Relaxed structures: SiO2

One point defect at a time was put into SiO2: O vacancy (site 1 of 2); O interstitial. The perfect cell has 24 atoms. Its lattice was held, and the atoms relaxed.

A neutral O interstitial in SiO2 (Pna21), 24-atom cell, relaxed in PBE (VASP):
25
Lattice="-5.1367 0 -5.0971 5.1367 0 -5.0971 0 -7.1294 -5.0971" pbc="T T T"
O 0.831 -5.339 -13.045
Si -0.334 -4.325 -12.574
O -0.138 -3.831 -11.032
Si 0.387 -2.844 -9.857
O -2.749 -6.798 -9.477
O 2.212 -6.702 -9.379
O -0.682 -1.638 -9.422
O 0.46 -3.623 -8.447
Si -2.91 -6.141 -7.999
Si 2.297 -6.28 -7.804
O -1.677 -5.121 -7.685
O 3.356 -5.057 -7.613
Si -0.182 -4.598 -7.315
O 0.829 -5.86 -7.242
O -2.439 -0.453 -6.931
O 2.095 -0.195 -6.892
O -0.228 -3.813 -5.891
O 4.094 -0.998 -5.628
Si -2.364 -0.897 -5.375
Si 2.463 -0.722 -5.408
O -3.305 -2.21 -5.143
O 1.663 -2.098 -5.058
O -0.806 -1.281 -5.148
Si 0.112 -2.587 -4.876
O -0.226 -3.031 -3.352
